Relaxed structures: TiSi2

The amount of Hf in TiSi2 was varied, by putting it in place of one Ti atom in cells of 30 and 12 atoms. In each cell the atoms and the lattice relaxed.

Hf substituting for Ti in TiSi2 (Cmcm), 10% Hf, relaxed in PBE (VASP):
30
Lattice="1.7802 -6.8423 3.5864 -1.7802 -6.8423 -3.5864 7.1217 0 -3.5868" pbc="T T T"
Si 5.319 -10.224 -4.491
Si 3.555 -7.653 -4.477
Ti 5.329 -5.417 -4.502
Si 5.291 -12.908 -2.668
Si 3.561 -10.263 -2.69
Si 7.119 -10.225 -2.671
Ti 1.792 -8.253 -2.687
Ti 5.329 -8.253 -2.693
Si 0.043 -6.072 -2.655
Si 7.079 -6.072 -2.725
Si 3.561 -6.035 -2.69
Si 1.783 -3.418 -2.681
Si 5.339 -3.418 -2.699
Ti 3.561 -1.427 -2.69
Ti 7.115 -1.409 -2.697
Hf 0 -12.282 -0.897
Ti 3.554 -12.257 -0.884
Si 5.333 -10.262 -0.897
Si 1.803 -10.224 -0.889
Si 0 -7.689 -0.897
Si 3.567 -7.653 -0.903
Si 7.095 -7.665 -0.9
Ti 1.793 -5.417 -0.878
Ti 5.348 -5.414 -0.91
Si 0 -3.418 -0.897
Si 3.569 -3.42 -0.897
Si 1.807 -0.822 -0.894
Ti 1.787 -8.252 0.903
Si 3.611 -6.066 0.874
Si 1.783 -3.383 0.878

Hf substituting for Ti in TiSi2 (Cmcm), 25% Hf, relaxed in PBE (VASP):
12
Lattice="-3.5845 0.0001 3.6022 3.5845 -0.0001 3.6022 1.7921 6.9273 0" pbc="T T T"
Si 0 3.507 0.918
Ti 1.793 5.498 0.895
Ti 0 1.464 2.702
Si -1.774 3.506 2.702
Si 1.775 3.51 2.702
Si 0.017 6.082 2.702
Si 3.569 6.064 2.702
Si -1.793 0.742 4.506
Si 1.791 0.742 4.499
Si 0 3.507 4.486
Ti 1.793 5.498 4.508
Hf -0.001 1.443 6.304
